Computed properties of Hf2SnZrSe8 (P3m1)

This crystal was derived from Ti2SnPtS8 (P3m1; itself made from SnS2 by substitution) by replacing Ti by Hf, then replacing S by Se, then replacing Pt by Zr.

How was it computed?
r2SCAN+rVV10: meta-GGA DFT (our DFT code), gave the structure
HSE06: hybrid DFT (our DFT code), at the r2SCAN+rVV10 geometry
rVV10: plane-wave DFT (our DFT code), relaxed for itself

Computing times, on virtual CPUs of a shared AMD EPYC server
Method | k-points | One run
r2SCAN+rVV10 (our DFT code) | 10×10×2 | 2 min on 2 CPUs
r2SCAN+rVV10 (VASP) | 10×10×2 | not given
rVV10 (our DFT code) | 10×10×2 | 2.4 min on 1 CPU
MS1 (VASP) | 10×10×2 | not given
r2SCAN (VASP) | 10×10×2 | not given
HISS (our DFT code) | 6×6×1 | 2 min on 2 CPUs
HSE06 (our DFT code) | 10×10×2 | 2.4 min on 16 CPUs
One run is the wall time to compute the 12-atom cell from scratch, at fixed geometry with those k-points, plus any analysis of its bands, orbitals and charges, which differs between methods.

Where are the atoms?
data_Hf2SnZrSe8
_symmetry_space_group_name_H-M 'P3m1'
_symmetry_Int_Tables_number 156
_cell_length_a 3.779
_cell_length_b 3.779
_cell_length_c 24.854
_cell_angle_alpha 90
_cell_angle_beta 90
_cell_angle_gamma 120
loop_
_atom_site_label
_atom_site_fract_x
_atom_site_fract_y
_atom_site_fract_z
Se1 0.3333 0.6667 0.0622
Se2 0.6667 0.3333 0.1857
Se3 0.3333 0.6667 0.3123
Se4 0.6667 0.3333 0.4359
Se5 0.3333 0.6667 0.5639
Se6 0.6667 0.3333 0.6889
Se7 0.3333 0.6667 0.8134
Se8 0.6667 0.3333 0.9377
Hf1 0 0 0.9999
Hf2 0 0 0.7512
Sn1 0 0 0.4999
Zr1 0 0 0.249

What does the calculation predict?
Band gap (eV): r2SCAN+rVV10 gives 0.65, HSE06 gives 1.00, rVV10 gives 0.27
Formation energy (eV/atom): r2SCAN+rVV10 gives −1.276, rVV10 gives −1.039
Volume per atom (Å³): r2SCAN+rVV10 gives 25.61, rVV10 gives 26.23
Harmonic-mean electron mass (m_e): r2SCAN+rVV10 gives 0.488, HSE06 gives 0.472

In r2SCAN+rVV10 the gap is indirect; the valence edge is mainly Se p; the conduction edge is mainly Zr d and Se p. The hybrid HISS in our DFT code disagrees on the band gap, giving 1.31 eV.